Relaxed structures: La3YSb4

In La3YSb4, one Y atom in 4 was replaced by Sc, Zr or Lu. All runs used one cell of 32 atoms, in which the atoms and the lattice relaxed.

La3YSb4 (Cmmm), relaxed in HSE06:
{"group": "Cmmm", "cell": {"a": 9.114, "b": 12.901, "c": 4.565}, "sites": [["La", "2a", 0, 0, 0], ["La", "4f", 0.25, 0.25, 0.5], ["Sb", "4h", 0.2413, 0.5, 0.5], ["Sb", "4i", 0, 0.2544, 0], ["Y", "2b", 0, 0.5, 0]]}

Sc substituting for Y in La3YSb4 (Cmmm), 1 in 4, relaxed in r2SCAN:
{"group": "Fmmm", "cell": {"a": 9.144, "b": 18.26, "c": 25.832}, "sites": [["La", "8h", 0, 0.2484, 0.5], ["La", "8i", 0, 0, 0.249], ["La", "32p", 0.2496, 0.1248, 0.1247], ["Sb", "8i", 0, 0, 0.1197], ["Sb", "8i", 0, 0, 0.3769], ["Sb", "16k", 0.25, 0.1292, 0.25], ["Sb", "16m", 0, 0.2498, 0.3729], ["Sb", "16o", 0.244, 0.1183, 0], ["Sc", "4a", 0, 0, 0], ["Y", "4b", 0, 0, 0.5], ["Y", "8c", 0, 0.25, 0.25]]}

Sc substituting for Y in La3YSb4 (Cmmm), 1 in 4, relaxed in PBEsol:
{"group": "Fmmm", "cell": {"a": 9.005, "b": 17.944, "c": 25.408}, "sites": [["La", "8h", 0, 0.2479, 0.5], ["La", "8i", 0, 0, 0.2488], ["La", "32p", 0.2497, 0.1248, 0.1248], ["Sb", "8i", 0, 0, 0.1195], ["Sb", "8i", 0, 0, 0.3768], ["Sb", "16k", 0.25, 0.1293, 0.25], ["Sb", "16m", 0, 0.2498, 0.3729], ["Sb", "16o", 0.2435, 0.1182, 0], ["Sc", "4a", 0, 0, 0], ["Y", "4b", 0, 0, 0.5], ["Y", "8c", 0, 0.25, 0.25]]}

Sc substituting for Y in La3YSb4 (Cmmm), 1 in 4, relaxed in HSE06:
{"group": "Fmmm", "cell": {"a": 9.11, "b": 18.171, "c": 25.73}, "sites": [["La", "8h", 0, 0.2482, 0], ["La", "8i", 0, 0, 0.2511], ["La", "32p", 0.2496, 0.1248, 0.3752], ["Sb", "8i", 0, 0, 0.1232], ["Sb", "8i", 0, 0, 0.3804], ["Sb", "16k", 0.25, 0.1293, 0.25], ["Sb", "16m", 0, 0.2498, 0.1271], ["Sb", "16o", 0.2437, 0.1182, 0.5], ["Sc", "4b", 0, 0, 0.5], ["Y", "4a", 0, 0, 0], ["Y", "8c", 0, 0.25, 0.25]]}

Zr substituting for Y in La3YSb4 (Cmmm), 1 in 4, relaxed in r2SCAN:
{"group": "Fmmm", "cell": {"a": 9.117, "b": 18.242, "c": 25.78}, "sites": [["La", "8h", 0, 0.2475, 0.5], ["La", "8i", 0, 0, 0.249], ["La", "32p", 0.2499, 0.1249, 0.125], ["Sb", "8i", 0, 0, 0.118], ["Sb", "8i", 0, 0, 0.377], ["Sb", "16k", 0.25, 0.1291, 0.25], ["Sb", "16m", 0, 0.2498, 0.3733], ["Sb", "16o", 0.2406, 0.117, 0], ["Y", "4b", 0, 0, 0.5], ["Y", "8c", 0, 0.25, 0.25], ["Zr", "4a", 0, 0, 0]]}

Zr substituting for Y in La3YSb4 (Cmmm), 1 in 4, relaxed in PBEsol:
{"group": "Fmmm", "cell": {"a": 8.972, "b": 17.946, "c": 25.366}, "sites": [["La", "8h", 0, 0.247, 0], ["La", "8i", 0, 0, 0.2513], ["La", "32p", 0.2498, 0.1249, 0.375], ["Sb", "8i", 0, 0, 0.1231], ["Sb", "8i", 0, 0, 0.3818], ["Sb", "16k", 0.25, 0.1292, 0.25], ["Sb", "16m", 0, 0.2498, 0.1269], ["Sb", "16o", 0.2406, 0.1172, 0.5], ["Y", "4a", 0, 0, 0], ["Y", "8c", 0, 0.25, 0.25], ["Zr", "4b", 0, 0, 0.5]]}

Zr substituting for Y in La3YSb4 (Cmmm), 1 in 4, relaxed in HSE06:
{"group": "Fmmm", "cell": {"a": 9.08, "b": 18.154, "c": 25.67}, "sites": [["La", "8h", 0, 0.2472, 0.5], ["La", "8i", 0, 0, 0.2489], ["La", "32p", 0.2499, 0.1249, 0.125], ["Sb", "8i", 0, 0, 0.1179], ["Sb", "8i", 0, 0, 0.377], ["Sb", "16k", 0.25, 0.1292, 0.25], ["Sb", "16m", 0, 0.2498, 0.3733], ["Sb", "16o", 0.2401, 0.1169, 0], ["Y", "4b", 0, 0, 0.5], ["Y", "8c", 0, 0.25, 0.25], ["Zr", "4a", 0, 0, 0]]}

Lu substituting for Y in La3YSb4 (Cmmm), 1 in 4, relaxed in r2SCAN:
{"group": "Fmmm", "cell": {"a": 9.156, "b": 18.288, "c": 25.872}, "sites": [["La", "8h", 0, 0.2492, 0.5], ["La", "8i", 0, 0, 0.2495], ["La", "32p", 0.2498, 0.1249, 0.1249], ["Lu", "4a", 0, 0, 0], ["Sb", "8i", 0, 0, 0.1214], ["Sb", "8i", 0, 0, 0.3771], ["Sb", "16k", 0.25, 0.1293, 0.25], ["Sb", "16m", 0, 0.2499, 0.3728], ["Sb", "16o", 0.2473, 0.1196, 0], ["Y", "4b", 0, 0, 0.5], ["Y", "8c", 0, 0.25, 0.25]]}

Lu substituting for Y in La3YSb4 (Cmmm), 1 in 4, relaxed in PBEsol:
{"group": "Fmmm", "cell": {"a": 9.019, "b": 17.973, "c": 25.451}, "sites": [["La", "8h", 0, 0.249, 0.5], ["La", "8i", 0, 0, 0.2495], ["La", "32p", 0.2499, 0.1249, 0.1249], ["Lu", "4a", 0, 0, 0], ["Sb", "8i", 0, 0, 0.1214], ["Sb", "8i", 0, 0, 0.377], ["Sb", "16k", 0.25, 0.1293, 0.25], ["Sb", "16m", 0, 0.2499, 0.3728], ["Sb", "16o", 0.2473, 0.1196, 0], ["Y", "4b", 0, 0, 0.5], ["Y", "8c", 0, 0.25, 0.25]]}

Lu substituting for Y in La3YSb4 (Cmmm), 1 in 4, relaxed in HSE06:
{"group": "Fmmm", "cell": {"a": 9.126, "b": 18.207, "c": 25.779}, "sites": [["La", "8h", 0, 0.2493, 0.5], ["La", "8i", 0, 0, 0.2496], ["La", "32p", 0.2499, 0.1249, 0.1249], ["Lu", "4a", 0, 0, 0], ["Sb", "8i", 0, 0, 0.1218], ["Sb", "8i", 0, 0, 0.3771], ["Sb", "16k", 0.25, 0.1293, 0.25], ["Sb", "16m", 0, 0.2499, 0.3728], ["Sb", "16o", 0.248, 0.1198, 0], ["Y", "4b", 0, 0, 0.5], ["Y", "8c", 0, 0.25, 0.25]]}
